Relaxed structures: WRuNi2

In WRuNi2, every Ru atom was replaced by Cu or Pt. Each began in the structure of WRuNi2, and the atoms and the lattice relaxed within its symmetry.

WRuNi2 (I-4m2), relaxed in SG4 (VASP):
{"group": "I-4m2", "cell": {"a": 3.684, "c": 7.343}, "sites": [["Ni", "2b", 0, 0, 0.5], ["Ni", "2d", 0, 0.5, 0.75], ["Ru", "2c", 0, 0.5, 0.25], ["W", "2a", 0, 0, 0]]}

WCuNi2 (I-4m2), relaxed in PBEsol (our DFT code):
{"group": "I-4m2", "cell": {"a": 3.595, "c": 7.324}, "sites": [["Cu", "2c", 0, 0.5, 0.25], ["Ni", "2b", 0, 0, 0.5], ["Ni", "2d", 0, 0.5, 0.75], ["W", "2a", 0, 0, 0]]}

WPtNi2 (I-4m2), relaxed in SG4 (VASP):
{"group": "I-4m2", "cell": {"a": 3.645, "c": 7.667}, "sites": [["Ni", "2b", 0, 0, 0.5], ["Ni", "2d", 0, 0.5, 0.75], ["Pt", "2c", 0, 0.5, 0.25], ["W", "2a", 0, 0, 0]]}

WPtNi2 (I-4m2), relaxed in r2SCAN+rVV10 (our DFT code):
{"group": "I-4m2", "cell": {"a": 3.641, "c": 7.686}, "sites": [["Ni", "2b", 0, 0, 0.5], ["Ni", "2d", 0, 0.5, 0.75], ["Pt", "2c", 0, 0.5, 0.25], ["W", "2a", 0, 0, 0]]}
